Relaxed structures: CdZnO2

Shear strain was applied to CdZnO2 between [110] and [001]. The strain is the decrease of the right angle between them, in hundredths of a radian. Indices refer to the conventional cell of the ordered crystal (P-4m2). Only the atoms relaxed in the strained cells.

CdZnO2 (P-4m2), relaxed in WC (SIESTA):
{"group": "P-4m2", "cell": {"a": 3.372, "c": 4.886}, "sites": [["Cd", "1c", 0.5, 0.5, 0.5], ["O", "2g", 0, 0.5, 0.7851], ["Zn", "1a", 0, 0, 0]]}

CdZnO2 (P-4m2), +1.5% shear strain between [110] and [001], relaxed in LDA (VASP):
{"group": "C2", "cell": {"a": 4.696, "b": 4.696, "c": 4.864, "beta": 90.86}, "sites": [["Cd", "2b", 0, 0.5043, 0.5], ["O", "4c", 0.2485, 0.2478, 0.7859], ["Zn", "2a", 0, 0, 0]]}

CdZnO2 (P-4m2), +1.5% shear strain between [110] and [001], relaxed in WC (SIESTA):
{"group": "C2", "cell": {"a": 4.768, "b": 4.768, "c": 4.888, "beta": 90.86}, "sites": [["Cd", "2b", 0, 0.5046, 0.5], ["O", "4c", 0.2483, 0.2479, 0.7851], ["Zn", "2a", 0, 0.9996, 0]]}

CdZnO2 (P-4m2), +3% shear strain between [110] and [001], relaxed in LDA (VASP):
{"group": "C2", "cell": {"a": 4.696, "b": 4.696, "c": 4.864, "beta": 91.72}, "sites": [["Cd", "2b", 0, 0.5085, 0.5], ["O", "4c", 0.2472, 0.2457, 0.7857], ["Zn", "2a", 0, 0.0001, 0]]}

CdZnO2 (P-4m2), +3% shear strain between [110] and [001], relaxed in WC (SIESTA):
{"group": "C2", "cell": {"a": 4.768, "b": 4.768, "c": 4.888, "beta": 91.72}, "sites": [["Cd", "2b", 0, 0.5084, 0.5], ["O", "4c", 0.2471, 0.2459, 0.7849], ["Zn", "2a", 0, 0.9999, 0]]}

CdZnO2 (P-4m2), +4.5% shear strain between [110] and [001], relaxed in LDA (VASP) (doubtful):
{"group": "C2", "cell": {"a": 4.697, "b": 4.696, "c": 4.865, "beta": 92.58}, "sites": [["Cd", "2b", 0, 0.5126, 0.5], ["O", "4c", 0.2458, 0.2436, 0.7855], ["Zn", "2a", 0, 0.0002, 0]]}

CdZnO2 (P-4m2), +4.5% shear strain between [110] and [001], relaxed in WC (SIESTA):
{"group": "C2", "cell": {"a": 4.769, "b": 4.768, "c": 4.889, "beta": 92.58}, "sites": [["Cd", "2b", 0, 0.5122, 0.5], ["O", "4c", 0.2459, 0.2438, 0.7847], ["Zn", "2a", 0, 0.0001, 0]]}
